Relaxed structures: AgAlS2

A uniaxial stress strained AgAlS2 along [0001]. Positive strain is tensile. The atoms and the rest of the lattice relaxed, so that the only stress is the imposed one.

AgAlS2 (P3m1), relaxed in PBE (VASP):
{"group": "P3m1", "cell": {"a": 3.54, "c": 6.876}, "sites": [["Ag", "1b", "1/3", "2/3", 0.5435], ["Al", "1a", 0, 0, 0.0083], ["S", "1b", "1/3", "2/3", 0.1893], ["S", "1c", "2/3", "1/3", 0.8039]]}

AgAlS2 (P3m1), -0.75% uniaxial strain along [0001], relaxed in PBEsol (Quantum ESPRESSO):
{"group": "P3m1", "cell": {"a": 3.504, "c": 6.706}, "sites": [["Ag", "1b", "1/3", "2/3", 0.5467], ["Al", "1a", 0, 0, 0.0079], ["S", "1b", "1/3", "2/3", 0.1916], ["S", "1c", "2/3", "1/3", 0.7988]]}

AgAlS2 (P3m1), -0.75% uniaxial strain along [0001], relaxed in PBE (VASP):
{"group": "P3m1", "cell": {"a": 3.547, "c": 6.824}, "sites": [["Ag", "1b", "1/3", "2/3", 0.5445], ["Al", "1a", 0, 0, 0.0082], ["S", "1b", "1/3", "2/3", 0.1892], ["S", "1c", "2/3", "1/3", 0.803]]}

AgAlS2 (P3m1), -0.75% uniaxial strain along [0001], relaxed in r2SCAN (VASP):
{"group": "P3m1", "cell": {"a": 3.52, "c": 6.797}, "sites": [["Ag", "1b", "1/3", "2/3", 0.5437], ["Al", "1a", 0, 0, 0.0083], ["S", "1b", "1/3", "2/3", 0.1893], ["S", "1c", "2/3", "1/3", 0.8038]]}

AgAlS2 (P3m1), +0.75% uniaxial strain along [0001], relaxed in PBEsol (Quantum ESPRESSO):
{"group": "P3m1", "cell": {"a": 3.488, "c": 6.808}, "sites": [["Ag", "1b", "1/3", "2/3", 0.5447], ["Al", "1a", 0, 0, 0.0081], ["S", "1b", "1/3", "2/3", 0.1919], ["S", "1c", "2/3", "1/3", 0.8003]]}

AgAlS2 (P3m1), +0.75% uniaxial strain along [0001], relaxed in PBE (VASP):
{"group": "P3m1", "cell": {"a": 3.533, "c": 6.928}, "sites": [["Ag", "1b", "1/3", "2/3", 0.5425], ["Al", "1a", 0, 0, 0.0084], ["S", "1b", "1/3", "2/3", 0.1894], ["S", "1c", "2/3", "1/3", 0.8048]]}

AgAlS2 (P3m1), +0.75% uniaxial strain along [0001], relaxed in r2SCAN (VASP):
{"group": "P3m1", "cell": {"a": 3.506, "c": 6.9}, "sites": [["Ag", "1b", "1/3", "2/3", 0.5418], ["Al", "1a", 0, 0, 0.0084], ["S", "1b", "1/3", "2/3", 0.1894], ["S", "1c", "2/3", "1/3", 0.8054]]}

AgAlS2 (P3m1), +1.5% uniaxial strain along [0001], relaxed in PBEsol (Quantum ESPRESSO):
{"group": "P3m1", "cell": {"a": 3.48, "c": 6.858}, "sites": [["Ag", "1b", "1/3", "2/3", 0.5437], ["Al", "1a", 0, 0, 0.0082], ["S", "1b", "1/3", "2/3", 0.192], ["S", "1c", "2/3", "1/3", 0.8011]]}

AgAlS2 (P3m1), +1.5% uniaxial strain along [0001], relaxed in PBE (VASP):
{"group": "P3m1", "cell": {"a": 3.526, "c": 6.979}, "sites": [["Ag", "1b", "1/3", "2/3", 0.5415], ["Al", "1a", 0, 0, 0.0085], ["S", "1b", "1/3", "2/3", 0.1893], ["S", "1c", "2/3", "1/3", 0.8057]]}

AgAlS2 (P3m1), +1.5% uniaxial strain along [0001], relaxed in r2SCAN (VASP):
{"group": "P3m1", "cell": {"a": 3.499, "c": 6.951}, "sites": [["Ag", "1b", "1/3", "2/3", 0.5409], ["Al", "1a", 0, 0, 0.0085], ["S", "1b", "1/3", "2/3", 0.1893], ["S", "1c", "2/3", "1/3", 0.8063]]}

AgAlS2 (P3m1), +1.5% uniaxial strain along [0001], other dimensions held, relaxed in PBEsol (Quantum ESPRESSO):
{"group": "P3m1", "cell": {"a": 3.496, "c": 6.858}, "sites": [["Ag", "1b", "1/3", "2/3", 0.544], ["Al", "1a", 0, 0, 0.0082], ["S", "1b", "1/3", "2/3", 0.1916], ["S", "1c", "2/3", "1/3", 0.8012]]}

AgAlS2 (P3m1), +1.5% uniaxial strain along [0001], other dimensions held, relaxed in PBE (VASP):
{"group": "P3m1", "cell": {"a": 3.54, "c": 6.979}, "sites": [["Ag", "1b", "1/3", "2/3", 0.5417], ["Al", "1a", 0, 0, 0.0085], ["S", "1b", "1/3", "2/3", 0.189], ["S", "1c", "2/3", "1/3", 0.8058]]}

AgAlS2 (P3m1), +1.5% uniaxial strain along [0001], other dimensions held, relaxed in r2SCAN (VASP):
{"group": "P3m1", "cell": {"a": 3.513, "c": 6.951}, "sites": [["Ag", "1b", "1/3", "2/3", 0.5411], ["Al", "1a", 0, 0, 0.0085], ["S", "1b", "1/3", "2/3", 0.189], ["S", "1c", "2/3", "1/3", 0.8064]]}
